Trigonal Sc3Ni2Pt from first principles

Sc3Ni2Pt was modelled from ScNi (Pm-3m) by replacing 33.3% of the Ni by Pt in an ordered pattern.

VASP relaxed the cell in PBEsol, with PBE PAW potentials (Sc_sv, Ni, Pt), a 450 eV cutoff, Gaussian smearing of 0.1 eV. A copy was also relaxed with the machine-learned potential PET-OMAD-S and LDA (Quantum ESPRESSO).

Computing times, on virtual CPUs of a shared Intel Xeon server
Method | k-points | One run
PBEsol (VASP) | 10×10×7 | not given
LDA (Quantum ESPRESSO) | 10×10×7 | 1.9 min on 6 CPUs
PET-OMAD-S | n/a | under 1 s on 1 CPU
One run is the wall time to compute the 6-atom cell from scratch, at fixed geometry with those k-points, plus any analysis of its bands, orbitals and charges, which differs between methods.

The properties listed below are for a state with no moment on Ni. The density of states is a broadened average over interpolated bands, and can be 20% or more from the value at the Fermi level itself.

Method | Formation energy (eV/atom) | Volume per atom (Å³) | Bulk modulus (GPa) | Density of states within 0.4 eV of E_F (states/eV per atom)
PBEsol | −0.748 | 16.02 | n/a | 0.69
PET-OMAD-S | n/a | 15.98 | 120 | n/a
LDA | −0.773 | 15.43 | n/a | 0.68

It has no band gap in PBEsol, and the states at the Fermi level are mainly Ni d and Sc d.

At 0 K, PET-OMAD-S finds no imaginary vibration in a supercell of 48 atoms. Its PBEsol energy of mixing from ScNi and ScPt in the Pm-3m structure is −14 meV/atom.

The crystal is trigonal (P-3m1). Its primitive cell in POSCAR format:
Sc3Ni2Pt
1.0
3.1725 0 3.1725
0 3.1725 3.1725
-3.183 -3.183 3.183
Sc Pt Ni
3 1 2
Direct
0.3333 0.3333 0.8242
0.6667 0.6667 0.1758
0 0 0.5
0 0 0
0.3333 0.3333 0.3361
0.6667 0.6667 0.6639